Computed properties of TiCoNiAl2 (Pm)

TiCoNiAl2 was built from TiCo2Al2 (R3m; itself made from Al by substitution) by making a 1 + 1 superlattice of Co and Ni (11-20) planes.

We optimised the atoms and lattice with plane-wave PBEsol in VASP, keeping the symmetry. We then ran r2SCAN (VASP) on the result. For comparison we relaxed it with the machine-learned potential MACE-MPA-0.

Computing times, on virtual CPUs of a shared Intel Xeon server
Method | k-points | One run
PBEsol (VASP) | 12×7×4 | not given
r2SCAN (VASP) | 12×7×4 | not given
MACE-MPA-0 | n/a | under 1 s on 1 CPU
PBEsol+DMFT (w2dynamics) | 12×8×4 | 15 min on 16 CPUs
One run is the wall time to compute the 10-atom cell from scratch, at fixed geometry with those k-points, plus any analysis of its bands, orbitals and charges, which differs between methods. DMFT's k-points and times are for primitive cells, which can have fewer atoms, and one run covers its bands and all the iterations of its loop.

A machine-learned potential finds that this structure, once disturbed, distorts and gains at least 228 meV per atom. The density of states is a broadened average over interpolated bands, and can be 20% or more from the value at the Fermi level itself. The spins were started parallel, and another order may lie lower.

Method | Formation energy (eV/atom) | Spin moment per atom (μB) | Volume per atom (Å³) | Density of states within 0.4 eV of E_F (states/eV per atom)
PBEsol | −0.230 | 0.09 | 13.10 | 0.93
MACE-MPA-0 | −0.253 | n/a | 13.26 | n/a
r2SCAN | n/a | 0.23 | n/a | 0.74

It has no band gap in PBEsol, and the states at the Fermi level are mainly Co d and Ti d. The force field EAM disagrees on the volume per atom, giving 14.68 Å³. Dynamical mean-field theory (PBEsol+DMFT in w2dynamics; U = 7.3 eV and J = 0.88 eV on Co d; U = 8.5 eV and J = 0.93 eV on Ni d; U = 3.7 eV and J = 0.57 eV on Ti d) describes the paramagnet at 600 K. Such results depend on U and J. The paramagnet is a Fermi liquid. It has a mass enhancement of 1.5 and no large unscreened d moment.

At 0 K, MACE-MPA-0 finds almost no stiffness against one strain.

{"space_group": "Pm (No. 6)", "abc_angstrom": [4.74, 2.755, 10.145], "angles": [90, 98.69, 90], "sites": [["Al", "1a", 0.1987, 0, 0.5985], ["Al", "1b", 0.7002, 0.5, 0.5965], ["Al", "1a", 0.4059, 0, 0.2213], ["Al", "1b", 0.9081, 0.5, 0.219], ["Ti", "1a", 0.9951, 0, 0.9825], ["Ti", "1b", 0.4928, 0.5, 0.9842], ["Ni", "1a", 0.5942, 0, 0.7861], ["Co", "1b", 0.0974, 0.5, 0.7936], ["Ni", "1a", 0.8051, 0, 0.4083], ["Co", "1b", 0.3025, 0.5, 0.41]]}